Relaxed structures: Sc4GeTe3

In Sc4GeTe3, one Te atom in 12 (site 2 of 2) was replaced by Br or I. All runs used one cell of 32 atoms, in which the atoms and the lattice relaxed.

Br substituting for Te (site 2 of 2) in Sc4GeTe3 (Cmmm), 1 in 12, relaxed in r2SCAN:
{"group": "C2/m", "cell": {"a": 14.218, "b": 16.25, "c": 8.264, "beta": 125.33}, "sites": [["Br", "2b", 0, 0.5, 0], ["Ge", "8j", 0.2497, 0.3752, 0.4991], ["Sc", "4i", 0.2479, 0, 0.7161], ["Sc", "4i", 0.2494, 0.5, 0.7185], ["Sc", "8j", 0.0192, 0.1254, 0.2685], ["Sc", "8j", 0.0201, 0.3736, 0.2757], ["Sc", "8j", 0.2496, 0.2499, 0.2796], ["Te", "2a", 0, 0, 0], ["Te", "2c", 0, 0, 0.5], ["Te", "2d", 0, 0.5, 0.5], ["Te", "4g", 0, 0.2517, 0], ["Te", "4h", 0, 0.249, 0.5], ["Te", "8j", 0.2476, 0.3759, 0.9997]]}

Br substituting for Te (site 2 of 2) in Sc4GeTe3 (Cmmm), 1 in 12, relaxed in PBEsol:
{"group": "C2/m", "cell": {"a": 14.03, "b": 16.029, "c": 8.145, "beta": 125.43}, "sites": [["Br", "2b", 0, 0.5, 0], ["Ge", "8j", 0.2498, 0.375, 0.4988], ["Sc", "4i", 0.2495, 0.5, 0.72], ["Sc", "4i", 0.2496, 0, 0.7205], ["Sc", "8j", 0.0174, 0.1254, 0.2677], ["Sc", "8j", 0.0183, 0.3753, 0.2692], ["Sc", "8j", 0.2497, 0.2498, 0.2774], ["Te", "2a", 0, 0, 0], ["Te", "2c", 0, 0, 0.5], ["Te", "2d", 0, 0.5, 0.5], ["Te", "4g", 0, 0.251, 0], ["Te", "4h", 0, 0.2509, 0.5], ["Te", "8j", 0.2484, 0.3758, 0.9997]]}

I substituting for Te (site 2 of 2) in Sc4GeTe3 (Cmmm), 1 in 12, relaxed in r2SCAN:
{"group": "C2/m", "cell": {"a": 14.258, "b": 16.314, "c": 8.291, "beta": 125.24}, "sites": [["Ge", "8j", 0.2498, 0.3752, 0.5009], ["I", "2b", 0, 0.5, 0], ["Sc", "4i", 0.2434, 0, 0.7096], ["Sc", "4i", 0.2497, 0.5, 0.7205], ["Sc", "8j", 0.0195, 0.1252, 0.2665], ["Sc", "8j", 0.0205, 0.3701, 0.2833], ["Sc", "8j", 0.2493, 0.2501, 0.2797], ["Te", "2a", 0, 0, 0], ["Te", "2c", 0, 0, 0.5], ["Te", "2d", 0, 0.5, 0.5], ["Te", "4g", 0, 0.252, 0], ["Te", "4h", 0, 0.2453, 0.5], ["Te", "8j", 0.248, 0.3756, 0.9998]]}

I substituting for Te (site 2 of 2) in Sc4GeTe3 (Cmmm), 1 in 12, relaxed in PBEsol:
{"group": "C2/m", "cell": {"a": 14.056, "b": 16.09, "c": 8.176, "beta": 125.28}, "sites": [["Ge", "8j", 0.2499, 0.125, 0.4993], ["I", "2b", 0, 0.5, 0], ["Sc", "4i", 0.2443, 0, 0.7128], ["Sc", "4i", 0.2497, 0.5, 0.722], ["Sc", "8j", 0.0174, 0.125, 0.2644], ["Sc", "8j", 0.019, 0.3708, 0.2803], ["Sc", "8j", 0.2495, 0.2498, 0.2775], ["Te", "2a", 0, 0, 0], ["Te", "2c", 0, 0, 0.5], ["Te", "2d", 0, 0.5, 0.5], ["Te", "4g", 0, 0.252, 0], ["Te", "4h", 0, 0.2456, 0.5], ["Te", "8j", 0.2482, 0.3757, 0.9999]]}
